In3AlP3Sb (Aem2)

In3AlP3Sb was derived from In3AlP3As (Cm; itself made from InP by substitution) by rearranging the P and As atoms into a pattern of space group Aem2, then replacing As by Sb.

Method
GPAW relaxed the cell in PBEsol, with GPAW's PBE PAW data sets, plane waves to 550 eV, Gaussian smearing of 0.02 eV. That geometry also served for the hybrid HSE06@PBE (GPAW). A copy was also relaxed with the machine-learned potential PET-MAD-S 1.6.

Computing times, on virtual CPUs of a shared server
Method | k-points | One run
PBEsol (GPAW) | 4×4×3 | 4 min on 4 CPUs
LAK (VASP) | 4×4×3 | not given
HSE06@PBE (GPAW) | 2×2×2 | 3 min on 4 CPUs
PET-MAD-S 1.6 | n/a | under 1 s on 1 CPU
One run is the wall time to compute the 16-atom cell from scratch, at fixed geometry with those k-points, plus any analysis of its bands, orbitals and charges, which differs between methods.

The formation energy's elemental references include orthorhombic P.

Structure
The crystal is orthorhombic (Aem2). Its primitive cell in extended XYZ format, in Å:
16
Lattice="4.1758 5.903 0 -4.1758 5.903 0 0 0 8.4071" pbc="T T T"
Al 0 0.131 8.173
Al 0 6.034 4.334
P -2.182 7.359 8.255
P 1.993 7.359 4.252
P 0 10.426 6.352
P 2.182 7.359 8.255
P -1.993 7.359 4.252
P 0 4.523 6.155
Sb 0 4.523 2.175
Sb 0 10.426 1.925
In 2.088 8.651 2.05
In 2.088 3.057 6.253
In 0 0.08 4.282
In 0 5.983 8.225
In -2.088 8.651 2.05
In -2.088 3.057 6.253

Properties
Band gap (eV): PBEsol gives 0.27, HSE06@PBE gives 0.93
Formation energy (eV/atom): PBEsol gives −0.226, PET-MAD-S 1.6 gives −0.368
Volume per atom (Å³): PBEsol gives 25.90, PET-MAD-S 1.6 gives 26.30
Bulk modulus (GPa): PET-MAD-S 1.6 gives 61

The PBEsol gap is so narrow that the bands may be crossed or inverted. The tight-binding model GFN1-xTB has no result, as it failed a test of convergence.

Stability
At 0 K, PET-MAD-S 1.6 finds no imaginary vibration at the zone centre.